Relaxed structures: NaScO2

One point defect at a time was put into NaScO2: O vacancy; Sc vacancy. The perfect cell has 28 atoms. Its lattice was held, and the atoms relaxed.

A neutral O vacancy in NaScO2 (R-3m), 28-atom cell, relaxed in PBEsol (GPAW):
{"group": "R3", "cell": {"a": 8.323, "c": 16.227}, "sites": [["Na", "3a", 0, 0, 0.3579], ["Na", "9b", 0.0457, 0.8089, 0.0234], ["Na", "9b", 0.1422, 0.4279, 0.357], ["O", "3a", 0, 0, 0.1227], ["O", "9b", 0.0457, 0.8091, 0.2585], ["O", "9b", 0.0505, 0.8106, 0.7894], ["O", "9b", 0.1438, 0.4299, 0.5912], ["O", "9b", 0.1454, 0.4314, 0.1241], ["Sc", "3a", 0, 0, 0.8565], ["Sc", "9b", 0.0487, 0.8045, 0.5223], ["Sc", "9b", 0.1416, 0.4294, 0.8578]]}

A neutral Sc vacancy in NaScO2 (R-3m), 28-atom cell, spin-polarized, relaxed in PBEsol (GPAW):
{"group": "R-3", "cell": {"a": 8.323, "c": 16.227}, "sites": [["Na", "3b", 0, 0, 0.5], ["Na", "18f", 0.0529, 0.8223, 0.1609], ["O", "6c", 0, 0, 0.2652], ["O", "18f", 0.0452, 0.8082, 0.4014], ["O", "18f", 0.0546, 0.7886, 0.9273], ["Sc", "18f", 0.0485, 0.8072, 0.6666]]}
